Relaxed structures: Au2Ag8In

Films of Au2Ag8In with (001) faces were cut to different thicknesses. Each has the bulk's composition, and bare surfaces. Indices refer to the conventional cell of the ordered crystal (C2/m). The in-plane lattice was held at the bulk's, and all atoms relaxed.

The (001) surface of Au2Ag8In (C2/m), 6.2 Å film, relaxed in r2SCAN:
11
Lattice="4.1379 0 0 -2.069 7.4493 0 0 0 18.7004" pbc="T T F"
Ag 2.069 5.079 6.601
Au 2.069 2.286 7.257
Ag 0 6.87 7.538
Ag 0 3.977 8.152
Ag 0 1.06 8.643
In 2.069 5.736 9.35
Ag 2.069 2.963 10.057
Ag 2.069 0.046 10.548
Ag 0 4.602 11.162
Au 0 1.737 11.443
Ag 2.069 6.394 12.099

The (001) surface of Au2Ag8In (C2/m), 6.2 Å film, relaxed in PBEsol:
11
Lattice="4.1017 0 0 -2.0509 7.3491 0 0 0 18.7004" pbc="T T F"
Ag 2.051 5.025 6.634
Au 2.051 2.271 7.274
Ag 0 6.792 7.564
Ag 0 3.931 8.177
Ag 0 1.066 8.658
In 2.051 5.659 9.35
Ag 2.051 2.903 10.042
Ag 2.051 0.038 10.523
Ag 0 4.526 11.136
Au 0 1.698 11.427
Ag 2.051 6.293 12.066

The (001) surface of Au2Ag8In (C2/m), 18.7 Å film, relaxed in r2SCAN:
33
Lattice="4.1379 0 0 -2.069 7.4493 0 0 0 31.17" pbc="T T F"
Ag 2.069 5.139 6.528
Au 2.069 2.311 7.121
Ag 0 6.934 7.464
Ag 0 4.01 8.05
Ag 0 1.143 8.639
In 2.069 5.786 9.264
Ag 2.069 2.891 9.885
Ag 2.069 0.054 10.44
Ag 0 4.589 10.976
Au 0 1.746 11.553
Ag 2.069 6.319 12.156
Ag 2.069 3.446 12.713
Au 2.069 0.576 13.291
Ag 0 5.185 13.828
Ag 0 2.28 14.425
Ag 2.069 6.901 15.018
In 2.069 4.023 15.585
Ag 2.069 1.144 16.152
Ag 0 5.766 16.745
Ag 0 2.861 17.342
Au 0 0.02 17.88
Ag 2.069 4.6 18.457
Ag 2.069 1.727 19.014
Au 0 6.3 19.617
Ag 0 3.457 20.194
Ag 0 0.542 20.73
Ag 2.069 5.155 21.285
In 2.069 2.259 21.906
Ag 0 6.902 22.531
Ag 0 4.036 23.12
Ag 0 1.111 23.706
Au 2.069 5.734 24.049
Ag 2.069 2.907 24.642

The (001) surface of Au2Ag8In (C2/m), 18.7 Å film, relaxed in PBEsol:
33
Lattice="4.1017 0 0 -2.0509 7.3491 0 0 0 31.17" pbc="T T F"
Ag 2.051 5.11 6.649
Au 2.051 2.322 7.227
Ag 0 6.877 7.577
Ag 0 3.989 8.157
Ag 0 1.166 8.732
In 2.051 5.734 9.354
Ag 2.051 2.871 9.96
Ag 2.051 0.072 10.502
Ag 0 4.545 11.042
Au 0 1.737 11.61
Ag 2.051 6.252 12.2
Ag 2.051 3.415 12.752
Au 2.051 0.583 13.318
Ag 0 5.126 13.855
Ag 0 2.257 14.443
Ag 2.051 6.815 15.024
In 2.051 3.969 15.585
Ag 2.051 1.123 16.146
Ag 0 5.681 16.727
Ag 0 2.812 17.315
Au 0 0.006 17.852
Ag 2.051 4.522 18.419
Ag 2.051 1.686 18.97
Au 0 6.201 19.56
Ag 0 3.392 20.128
Ag 0 0.516 20.668
Ag 2.051 5.066 21.21
In 2.051 2.204 21.816
Ag 0 6.771 22.438
Ag 0 3.948 23.013
Ag 0 1.06 23.593
Au 2.051 5.616 23.943
Ag 2.051 2.827 24.521
